Relaxed structures: GaAlN2

Films of GaAlN2 with (11-20) faces were cut to different thicknesses. Each has the bulk's composition, and bare surfaces. The in-plane lattice was held at the bulk's, and all atoms relaxed.

The (11-20) surface of GaAlN2 (P3m1), 4.7 Å film, relaxed in LDA (VASP):
12
Lattice="5.0609 0 0 0 5.4111 0 0 0 16.124" pbc="T T F"
N 1.853 2.677 6.465
N 4.436 4.523 6.529
Ga 2.625 4.34 6.644
Al 0.086 2.874 6.666
N 1.853 0.002 8.062
Al 5.024 0.027 8.062
Ga 2.505 1.793 8.062
N 4.455 1.817 8.062
Al 0.086 2.874 9.457
Ga 2.625 4.34 9.48
N 4.436 4.523 9.595
N 1.853 2.677 9.659

The (11-20) surface of GaAlN2 (P3m1), 6.2 Å film, relaxed in LDA (VASP):
16
Lattice="5.0609 0 0 0 5.4111 0 0 0 17.686" pbc="T T F"
N 1.854 2.688 6.462
N 4.432 4.504 6.552
Al 0.096 2.873 6.712
Ga 2.627 4.339 6.694
Al 5.043 0.029 8.013
Ga 2.528 1.789 7.986
N 1.866 0 8.06
N 4.466 1.815 8.061
N 1.866 2.705 9.626
N 4.466 4.521 9.625
Al 5.043 2.734 9.673
Ga 2.528 4.494 9.7
Al 0.096 0.167 10.974
Ga 2.627 1.634 10.992
N 4.432 1.798 11.134
N 1.854 5.394 11.224

The (11-20) surface of GaAlN2 (P3m1), 7.8 Å film, relaxed in LDA (VASP):
20
Lattice="5.0609 0 0 0 5.4111 0 0 0 19.2479" pbc="T T F"
N 1.857 2.683 6.459
N 4.437 4.502 6.553
Al 0.098 2.868 6.703
Ga 2.631 4.336 6.673
N 1.866 0.006 8.043
Al 5.043 0.02 8.03
Ga 2.525 1.798 8.006
N 4.468 1.808 8.062
N 1.887 2.693 9.624
Al 5.053 2.725 9.624
Ga 2.537 4.508 9.624
N 4.484 4.535 9.624
N 1.866 0.006 11.205
Al 5.043 0.02 11.218
Ga 2.525 1.798 11.242
N 4.468 1.808 11.186
Al 0.098 2.868 12.545
Ga 2.631 4.336 12.575
N 4.437 4.502 12.695
N 1.857 2.683 12.788

The (11-20) surface of GaAlN2 (P3m1), 9.4 Å film, relaxed in LDA (VASP):
24
Lattice="5.0609 0 0 0 5.4111 0 0 0 20.8099" pbc="T T F"
N 1.858 2.683 6.456
N 4.437 4.498 6.558
Al 0.1 2.866 6.707
Ga 2.631 4.336 6.676
N 1.868 0.005 8.044
Al 5.046 0.019 8.03
Ga 2.53 1.794 7.995
N 4.471 1.806 8.065
N 1.884 2.702 9.609
Al 5.055 2.721 9.639
Ga 2.536 4.512 9.639
N 4.482 4.526 9.626
Al 5.055 0.015 11.171
Ga 2.536 1.807 11.171
N 4.482 1.82 11.183
N 1.884 5.408 11.201
N 4.471 4.512 12.745
N 1.868 2.71 12.766
Al 5.046 2.724 12.78
Ga 2.53 4.499 12.815
Al 0.1 0.16 14.103
Ga 2.631 1.63 14.134
N 4.437 1.793 14.252
N 1.858 5.389 14.354
